Relaxed structures: GeSi2N4

One point defect at a time was put into GeSi2N4: Si vacancy (site 1 of 2); Ge-on-Si antisite (site 2 of 2). The perfect cell has 28 atoms. Its lattice was held, and the atoms relaxed.

GeSi2N4 (Cc), relaxed in PBEsol (GPAW):
{"group": "Cc", "cell": {"a": 6.561, "b": 9.359, "c": 5.705, "beta": 124.97}, "sites": [["Ge", "4a", 0.1872, 0.0664, 0.8735], ["N", "4a", 0.0103, 0.4977, 0.0672], ["N", "4a", 0.0186, 0.033, 0.4886], ["N", "4a", 0.1884, 0.2602, 0.9417], ["N", "4a", 0.2822, 0.2788, 0.5024], ["Si", "4a", 0.065, 0.3136, 0.1306], ["Si", "4a", 0.2483, 0.3757, 0.746]]}

A neutral Si vacancy (site 1 of 2) in GeSi2N4 (Cc), 28-atom cell, spin-polarized, relaxed in PBEsol (GPAW):
27
Lattice="-6.5614 0 0.0079 0.0056 4.6797 -4.6746 0.0056 -4.6797 -4.6746" pbc="T T T"
Si -1.619 -0.598 -8.72
N -4.669 0.058 -7.328
N -0.104 2.104 -7.075
N -1.827 -0.344 -6.984
N -3.141 2.257 -6.774
N -6.416 -2.357 -6.637
Si -3.242 0.578 -6.437
Si -0.814 -1.177 -5.842
Ge -6.52 1.738 -5.261
Ge -3.255 -2.991 -5.222
N -6.323 -0.087 -5.019
N -1.809 -1.972 -4.708
N -3.497 0.303 -4.689
N -4.987 2.573 -4.739
N -0.145 -4.464 -4.648
N -1.517 2.348 -4.419
N -4.726 -2.294 -4.316
Si -4.93 -0.554 -4.058
Si -5.712 -3.495 -3.517
Si -2.481 1.169 -3.529
Ge -4.959 2.914 -2.951
Ge -1.676 -1.72 -2.896
N -1.492 0.101 -2.534
N -5.173 -0.102 -2.431
N -3.489 1.968 -2.363
Si 0.001 0.599 -1.726
N -3.085 -0.055 -0.1

A neutral Ge-on-Si antisite (site 2 of 2) in GeSi2N4 (Cc), 28-atom cell, relaxed in PBEsol (GPAW):
28
Lattice="-6.5614 0 0.0079 0.0056 4.6797 -4.6746 0.0056 -4.6797 -4.6746" pbc="T T T"
Si -1.627 -0.596 -8.735
Si -5.738 1.15 -8.182
Ge -4.916 -1.733 -7.582
N -4.706 0.081 -7.255
N -0.142 2.057 -7.084
N -1.842 -0.26 -7.016
N -6.418 -2.355 -6.689
N -3.127 2.333 -6.718
Si -3.261 0.611 -6.42
Si -0.847 -1.173 -5.877
Si -4.09 3.49 -5.828
Ge -3.268 -2.995 -5.278
Ge -0.005 1.745 -5.286
N -6.426 -0.062 -4.968
N -1.803 -2.045 -4.736
N -3.394 0.303 -4.691
N -5.066 2.621 -4.705
N -0.206 -4.42 -4.645
N -4.766 -2.404 -4.391
N -1.472 2.378 -4.366
Ge -4.912 -0.592 -4.052
Si -2.425 1.191 -3.527
Ge -1.641 -1.704 -2.943
N -1.418 0.103 -2.593
N -3.424 2.026 -2.396
N -5.124 -0.245 -2.224
Si -0.006 0.608 -1.692
N -3.061 -0.113 -0.257
